Relaxed structures: Ba2TiTaO6

Biaxial strain was applied to Ba2TiTaO6 in the (110) plane. Positive strain is tensile. Indices refer to the conventional cell of the ordered crystal (P4/mmm). On the cubic axes of the simpler crystal in which Ti and Ta aren't told apart, (110) is of the type {100}. The atoms and the rest of the lattice relaxed, so that the only stress is the imposed one.

Ba2TiTaO6 (P4/mmm), relaxed in PBEsol (VASP):
{"group": "P4/mmm", "cell": {"a": 5.713, "c": 4.043}, "sites": [["Ba", "2e", 0, 0.5, 0.5], ["O", "1b", 0, 0, 0.5], ["O", "1d", 0.5, 0.5, 0.5], ["O", "4j", 0.2486, 0.2486, 0], ["Ta", "1a", 0, 0, 0], ["Ti", "1c", 0.5, 0.5, 0]]}

Ba2TiTaO6 (P4/mmm), -1% biaxial strain in the (110) plane, relaxed in PBEsol (VASP):
{"group": "Cmmm", "cell": {"a": 7.999, "b": 8.133, "c": 4.004}, "sites": [["Ba", "4f", 0.25, 0.25, 0.5], ["O", "2c", 0, 0.5, 0.5], ["O", "2d", 0, 0, 0.5], ["O", "4g", 0.2495, 0, 0], ["O", "4i", 0, 0.2481, 0], ["Ta", "2a", 0, 0, 0], ["Ti", "2b", 0, 0.5, 0]]}

Ba2TiTaO6 (P4/mmm), -2% biaxial strain in the (110) plane, relaxed in PBEsol (VASP):
{"group": "Cmmm", "cell": {"a": 7.918, "b": 8.19, "c": 3.964}, "sites": [["Ba", "4f", 0.25, 0.25, 0.5], ["O", "2c", 0, 0.5, 0.5], ["O", "2d", 0, 0, 0.5], ["O", "4g", 0.2497, 0.5, 0], ["O", "4i", 0, 0.2475, 0], ["Ta", "2a", 0, 0, 0], ["Ti", "2b", 0, 0.5, 0]]}

Ba2TiTaO6 (P4/mmm), -3% biaxial strain in the (110) plane, relaxed in PBEsol (VASP):
{"group": "Cmmm", "cell": {"a": 7.837, "b": 8.25, "c": 3.923}, "sites": [["Ba", "4f", 0.25, 0.25, 0.5], ["O", "2c", 0, 0.5, 0.5], ["O", "2d", 0, 0, 0.5], ["O", "4g", 0.249, 0.5, 0], ["O", "4i", 0, 0.2469, 0], ["Ta", "2a", 0, 0, 0], ["Ti", "2b", 0, 0.5, 0]]}

Ba2TiTaO6 (P4/mmm), -3% biaxial strain in the (110) plane, other dimensions held, relaxed in PBEsol (VASP):
{"group": "Cmmm", "cell": {"a": 7.837, "b": 8.08, "c": 3.923}, "sites": [["Ba", "4f", 0.25, 0.25, 0.5], ["O", "2c", 0, 0.5, 0.5], ["O", "2d", 0, 0, 0.5], ["O", "4g", 0.2491, 0.5, 0], ["O", "4i", 0, 0.2488, 0], ["Ta", "2a", 0, 0, 0], ["Ti", "2b", 0, 0.5, 0]]}
